Crystal record: TaV4Ni (Cmmm)

TaV4Ni was built from V5Ni (Cmmm) by replacing 20% of the V by Ta in an ordered pattern.

Method
The geometry is from r2SCAN (VASP, 500 eV cutoff) under symmetry constraints. Values from PBEsol (VASP) and the machine-learned potential PET-OMat-S follow a separate relaxation.

Computing times, on virtual CPUs of a shared Intel Xeon server
Method | k-points | One run
r2SCAN (VASP) | 9×9×12 | not given
r2SCAN (GPAW) | 9×9×12 | 7 min on 8 CPUs
PBEsol (VASP) | 9×9×12 | not given
r2SCAN-L (VASP) | 9×9×12 | not given
PET-OMat-S | n/a | under 1 s on 1 CPU
PBEsol+DMFT (w2dynamics) | 12×8×8 | not given
One run is the wall time to compute the 6-atom cell from scratch, at fixed geometry with those k-points, plus any analysis of its bands, orbitals and charges, which differs between methods. DMFT's k-points and times are for primitive cells, which can have fewer atoms, and one run covers its bands and all the iterations of its loop.

A machine-learned potential finds that this structure, once disturbed, distorts and gains at least 12 meV per atom. The properties listed below are for a state with no moment on Ni. The density of states is a broadened average over interpolated bands, and can be 20% or more from the value at the Fermi level itself.

Properties
Method | Formation energy (eV/atom) | Volume per atom (Å³) | Bulk modulus (GPa) | Density of states within 0.4 eV of E_F (states/eV per atom)
r2SCAN | −0.031 | 13.61 | n/a | 1.13
PBEsol | −0.040 | 13.31 | n/a | 1.17
PET-OMat-S | −0.046 | 13.82 | 181 | n/a

It has no band gap in r2SCAN, and the states at the Fermi level are mainly V d. Dynamical mean-field theory (PBEsol+DMFT in w2dynamics; U = 8.5 eV and J = 0.93 eV on Ni d; U = 4.9 eV and J = 0.64 eV on V d) describes the paramagnet at 600 K. Such results depend on U and J. The paramagnet is a Fermi liquid. It has a mass enhancement of 1.3 and no large unscreened d moment.

Stability
At 0 K, PET-OMat-S finds no imaginary vibration in a supercell of 12 atoms.

Structure
The crystal is orthorhombic (Cmmm). Its primitive cell in JSON:
{"lattice_angstrom": [[2.1705, -6.1997, 0.0], [2.1705, 6.1997, 0.0], [0.0, 0.0, 3.0346]], "species": ["Ta", "V", "V", "V", "V", "Ni"], "fractional": [[0.0, 0.0, 0.0], [0.6715, 0.3285, 0.0], [0.3285, 0.6715, 0.0], [0.8289, 0.1711, 0.5], [0.1711, 0.8289, 0.5], [0.5, 0.5, 0.5]]}